Relaxed structures: ScGeTaO6

In ScGeTaO6, one Sc atom in 4 was replaced by Ca, Cd or Pb. All runs used one cell of 36 atoms, in which the atoms and the lattice relaxed.

ScGeTaO6 (P42nm), relaxed in r2SCAN+rVV10:
{"group": "P4_2nm", "cell": {"a": 4.636, "c": 9.125}, "sites": [["Ge", "2a", 0, 0, 0.6701], ["O", "4c", 0.184, 0.184, 0.5106], ["O", "4c", 0.1962, 0.1962, 0.8224], ["O", "4c", 0.2082, 0.2082, 0.1809], ["Sc", "2a", 0, 0, 0.0006], ["Ta", "2a", 0, 0, 0.3332]]}

Ca substituting for Sc in ScGeTaO6 (P42nm), 1 in 4, relaxed in r2SCAN:
36
Lattice="-4.6957 4.6957 0 4.661 4.661 0 0.0174 -4.6783 -9.1879" pbc="T T T"
Ca 0 0 -9.178
Ta -2.348 2.348 -7.681
O -3.768 0.928 -7.554
Ta 2.33 2.33 -7.649
O -0.928 3.768 -7.554
O -0.961 -0.961 -7.398
O 0.961 0.961 -7.398
O 1.371 -1.371 -6.262
O -1.371 1.371 -6.262
O 3.321 1.339 -6.244
O 1.339 3.321 -6.244
Ge -0.017 4.678 -6.156
Ge 0 0 -6.121
O -0.857 -0.857 -4.663
O 0.857 0.857 -4.663
O -0.872 3.824 -4.71
O 0.837 5.533 -4.71
Sc -2.348 2.348 -4.617
Sc 2.33 2.33 -4.594
Ta 0 0 -3.053
Ta -0.017 4.678 -3.068
O -1.412 1.412 -2.996
O 1.412 3.249 -2.961
O -3.283 3.283 -2.996
O -1.447 6.108 -2.961
O -1.032 3.664 -1.799
O 0.997 5.693 -1.799
O 0.966 0.966 -1.662
O 3.695 3.695 -1.662
Ge -2.348 2.348 -1.596
Ge 2.33 2.33 -1.556
O -1.493 1.493 -0.102
O -3.203 3.203 -0.102
O 1.509 3.152 -0.097
O -1.543 6.204 -0.097
Sc 0 0 -0.003

Ca substituting for Sc in ScGeTaO6 (P42nm), 1 in 4, relaxed in PBEsol:
36
Lattice="-4.6957 4.6957 0 4.6629 4.6629 0 0.0164 -4.6793 -9.1832" pbc="T T T"
Ca 0 0 -9.173
Ta -2.348 2.348 -7.673
O -3.769 0.927 -7.559
Ta 2.331 2.331 -7.643
O -0.927 3.769 -7.559
O -0.96 -0.96 -7.402
O 0.96 0.96 -7.402
O 1.376 -1.376 -6.257
O -1.376 1.376 -6.257
O 3.317 1.346 -6.239
O 1.346 3.317 -6.239
Ge -0.016 4.679 -6.154
Ge 0 0 -6.117
O -0.861 -0.861 -4.655
O 0.861 0.861 -4.655
O -0.875 3.821 -4.704
O 0.842 5.538 -4.704
Sc -2.348 2.348 -4.612
Sc 2.331 2.331 -4.591
Ta -0.016 4.679 -3.07
Ta 0 0 -3.05
O -1.413 1.413 -3.003
O -3.283 3.283 -3.003
O 1.413 3.25 -2.969
O -1.446 6.109 -2.969
O -1.027 3.669 -1.798
O 0.994 5.69 -1.798
O 0.962 0.962 -1.659
O 3.701 3.701 -1.659
Ge -2.348 2.348 -1.593
Ge 2.331 2.331 -1.554
O -1.489 1.489 -0.097
O -3.206 3.206 -0.097
O 1.506 3.157 -0.091
O -1.539 6.202 -0.091
Sc 0 0 -0.002

Ca substituting for Sc in ScGeTaO6 (P42nm), 1 in 4, relaxed in r2SCAN+rVV10:
36
Lattice="-4.6823 4.6823 0 4.6485 4.6485 0 0.0169 -4.6654 -9.1759" pbc="T T T"
Ca 0 0 -9.166
Ta -2.341 2.341 -7.673
Ta 2.324 2.324 -7.642
O -3.757 0.925 -7.544
O -0.925 3.757 -7.544
O -0.958 -0.958 -7.39
O 0.958 0.958 -7.39
O 1.366 -1.366 -6.251
O -1.366 1.366 -6.251
O 3.313 1.335 -6.234
O 1.335 3.313 -6.234
Ge 0 0 -6.114
Ge -0.017 4.665 -6.147
O -0.857 -0.857 -4.658
O 0.857 0.857 -4.658
O -0.871 3.812 -4.703
O 0.837 5.519 -4.703
Sc -2.341 2.341 -4.612
Sc 2.324 2.324 -4.591
Ta 0 0 -3.05
Ta -0.017 4.665 -3.065
O -1.408 1.409 -2.992
O 1.408 3.24 -2.958
O -3.274 3.274 -2.992
O -1.442 6.09 -2.958
O -1.029 3.653 -1.792
O 0.995 5.677 -1.792
O 0.965 0.965 -1.658
O 3.684 3.684 -1.658
Ge -2.341 2.341 -1.594
Ge 2.324 2.324 -1.555
O -1.487 1.487 -0.103
O 1.503 3.145 -0.098
O -3.196 3.196 -0.103
O -1.537 6.185 -0.098
Sc 0 0 -0.005

Cd substituting for Sc in ScGeTaO6 (P42nm), 1 in 4, relaxed in r2SCAN:
36
Lattice="-4.6663 4.6663 0 4.6631 4.6631 0 0.0016 -4.6647 -9.1822" pbc="T T T"
Ta 2.332 2.332 -7.656
Ta -2.333 2.333 -7.62
O -3.752 0.914 -7.544
O -0.914 3.752 -7.544
O -0.946 -0.946 -7.441
O 0.946 0.946 -7.441
O 1.366 -1.366 -6.245
O -1.366 1.366 -6.245
O 3.309 1.354 -6.242
O 1.354 3.309 -6.242
Ge 0 0 -6.134
Ge -0.002 4.665 -6.149
O -0.856 -0.856 -4.675
O 0.856 0.856 -4.675
O -0.854 3.812 -4.69
O 0.851 5.517 -4.69
Sc -2.333 2.333 -4.583
Sc 2.332 2.332 -4.607
Ta 0 0 -3.056
Ta -0.002 4.665 -3.056
O -1.406 1.406 -2.985
O 1.418 3.245 -2.962
O -3.26 3.26 -2.985
O -1.421 6.084 -2.962
O -1.024 3.643 -1.776
O 1.02 5.687 -1.776
O 0.968 0.968 -1.668
O 3.695 3.695 -1.668
Ge -2.333 2.333 -1.574
Ge 2.332 2.332 -1.586
O -1.478 1.478 -0.1
O 1.515 3.148 -0.095
O -3.188 3.188 -0.1
O -1.518 6.181 -0.095
Sc 0 0 0
Cd -0.002 4.665 -0.026

Cd substituting for Sc in ScGeTaO6 (P42nm), 1 in 4, relaxed in PBEsol:
36
Lattice="-4.6669 4.6669 0 4.6666 4.6666 0 0.0002 -4.6667 -9.1752" pbc="T T T"
Sc 0 -4.667 -9.174
Ta -2.333 2.333 -7.613
Ta 2.333 2.333 -7.65
O -3.754 0.913 -7.546
O -0.913 3.754 -7.546
O -0.947 -0.947 -7.443
O 0.947 0.947 -7.443
O 1.37 -1.37 -6.237
O -1.37 1.37 -6.237
O 3.305 1.361 -6.235
O 1.361 3.305 -6.235
Ge 0 0 -6.128
Ge 0 4.667 -6.144
O -0.86 -0.86 -4.667
O 0.86 0.86 -4.667
O -0.856 3.811 -4.681
O 0.856 5.523 -4.681
Sc -2.333 2.333 -4.577
Sc 2.333 2.333 -4.603
Ta 0 0 -3.052
Ta 0 4.667 -3.054
O -1.407 1.407 -2.991
O 1.42 3.247 -2.969
O -3.26 3.26 -2.991
O -1.42 6.087 -2.969
O -1.021 3.645 -1.777
O 1.021 5.688 -1.777
O 0.964 0.964 -1.665
O 3.702 3.702 -1.665
Ge -2.333 2.333 -1.571
Ge 2.333 2.333 -1.584
O -1.475 1.475 -0.095
O -3.192 3.192 -0.095
O 1.514 3.153 -0.089
O -1.514 6.181 -0.089
Cd 0 4.667 -0.028

Cd substituting for Sc in ScGeTaO6 (P42nm), 1 in 4, relaxed in r2SCAN+rVV10:
36
Lattice="-4.6526 4.6526 0 4.6504 4.6504 0 0.0011 -4.6515 -9.1703" pbc="T T T"
Ta -2.326 2.326 -7.613
Ta 2.325 2.325 -7.649
O -3.741 0.911 -7.535
O -0.911 3.741 -7.535
O -0.944 -0.944 -7.433
O 0.944 0.944 -7.433
O 1.361 -1.361 -6.234
O 3.301 1.35 -6.232
O -1.361 1.361 -6.234
O 1.35 3.301 -6.232
Ge 0 0 -6.126
Ge -0.001 4.651 -6.141
O -0.855 -0.855 -4.669
O 0.855 0.855 -4.669
O -0.853 3.8 -4.685
O 0.851 5.503 -4.685
Sc -2.326 2.326 -4.579
Sc 2.325 2.325 -4.603
Ta 0 0 -3.054
Ta -0.001 4.651 -3.053
O -1.402 1.402 -2.981
O 1.414 3.236 -2.959
O -3.25 3.25 -2.981
O -1.417 6.067 -2.959
O -1.021 3.632 -1.77
O 1.019 5.671 -1.77
O 0.967 0.967 -1.664
O 3.684 3.684 -1.664
Ge -2.326 2.326 -1.572
Ge 2.325 2.325 -1.583
O -1.472 1.472 -0.101
O 1.509 3.142 -0.095
O -3.18 3.18 -0.101
O -1.511 6.161 -0.095
Sc 0 0 -0.002
Cd -0.001 4.651 -0.026

Pb substituting for Sc in ScGeTaO6 (P42nm), 1 in 4, spin-polarized, relaxed in r2SCAN:
36
Lattice="-4.6887 4.6887 0 4.6713 4.6713 0 0.0087 -4.68 -9.2417" pbc="T T T"
Ta 2.336 2.336 -7.675
O -3.765 0.923 -7.609
Ta -2.344 2.344 -7.635
O -0.923 3.765 -7.609
O -0.948 -0.948 -7.436
O 0.948 0.948 -7.436
O 1.375 -1.375 -6.278
O -1.375 1.375 -6.278
O 3.317 1.354 -6.288
O 1.354 3.317 -6.288
Ge -0.009 4.68 -6.218
Ge 0 0 -6.113
O -0.864 3.824 -4.756
O 0.847 5.536 -4.756
O -0.858 -0.858 -4.682
O 0.858 0.858 -4.682
Sc -2.344 2.344 -4.595
Sc 2.336 2.336 -4.636
Ta -0.009 4.68 -3.152
Ta 0 0 -3.057
O -1.411 1.411 -3.004
O -3.278 3.278 -3.004
O 1.417 3.255 -2.992
O -1.434 6.105 -2.992
O -1.026 3.662 -1.841
O 1.009 5.698 -1.841
O 0.97 0.97 -1.673
O 3.701 3.701 -1.673
Ge -2.344 2.344 -1.594
Ge 2.336 2.336 -1.617
O -1.495 1.495 -0.095
O 1.536 3.135 -0.092
O -3.194 3.194 -0.095
O -1.554 6.225 -0.092
Sc 0 0 -0.003
Pb -0.009 4.68 -0.01

Pb substituting for Sc in ScGeTaO6 (P42nm), 1 in 4, spin-polarized, relaxed in PBEsol:
36
Lattice="-4.6897 4.6897 0 4.6735 4.6735 0 0.0081 -4.6816 -9.2399" pbc="T T T"
Ta 2.337 2.337 -7.674
O -3.767 0.923 -7.617
Ta -2.345 2.345 -7.63
O -0.923 3.767 -7.617
O -0.949 -0.949 -7.439
O 0.949 0.949 -7.439
O 1.379 -1.379 -6.272
O -1.379 1.379 -6.272
O 3.313 1.36 -6.285
O 1.36 3.313 -6.285
Ge -0.008 4.682 -6.218
Ge 0 0 -6.108
O -0.868 3.822 -4.752
O 0.852 5.541 -4.752
O -0.862 -0.862 -4.674
O 0.862 0.862 -4.674
Sc -2.345 2.345 -4.59
Sc 2.337 2.337 -4.636
Ta -0.008 4.682 -3.155
Ta 0 0 -3.054
O -1.412 1.412 -3.011
O -3.278 3.278 -3.011
O 1.418 3.256 -3.002
O -1.434 6.107 -3.002
O -1.023 3.667 -1.844
O 1.007 5.697 -1.844
O 0.966 0.966 -1.67
O 3.707 3.707 -1.67
Ge -2.345 2.345 -1.591
Ge 2.337 2.337 -1.62
O -1.493 1.493 -0.09
O 1.538 3.135 -0.086
O -3.197 3.197 -0.09
O -1.554 6.228 -0.086
Sc 0 0 -0.002
Pb -0.008 4.682 -0.01

Pb substituting for Sc in ScGeTaO6 (P42nm), 1 in 4, spin-polarized, relaxed in r2SCAN+rVV10:
36
Lattice="-4.6745 4.6745 0 4.6577 4.6577 0 0.0084 -4.6661 -9.2311" pbc="T T T"
Ta 2.329 2.329 -7.67
O -3.754 0.921 -7.602
Ta -2.337 2.337 -7.628
O -0.921 3.754 -7.602
O -0.945 -0.945 -7.429
O 0.945 0.945 -7.429
O 1.369 -1.369 -6.268
O 3.309 1.349 -6.279
O -1.369 1.369 -6.268
O 1.349 3.309 -6.279
Ge -0.008 4.666 -6.211
Ge 0 0 -6.106
O -0.864 3.811 -4.751
O 0.847 5.521 -4.751
O -0.857 -0.857 -4.676
O 0.857 0.857 -4.676
Sc -2.337 2.337 -4.592
Sc 2.329 2.329 -4.633
Ta -0.008 4.666 -3.151
Ta 0 0 -3.055
O -1.407 1.407 -3
O 1.412 3.246 -2.989
O -3.268 3.268 -3
O -1.429 6.087 -2.989
O -1.023 3.652 -1.834
O 1.006 5.681 -1.834
O 0.969 0.969 -1.668
O 3.689 3.689 -1.668
Ge -2.337 2.337 -1.592
Ge 2.329 2.329 -1.615
O -1.489 1.489 -0.096
O 1.531 3.127 -0.092
O -3.186 3.186 -0.096
O -1.547 6.205 -0.092
Sc 0 0 -0.005
Pb -0.008 4.666 -0.011
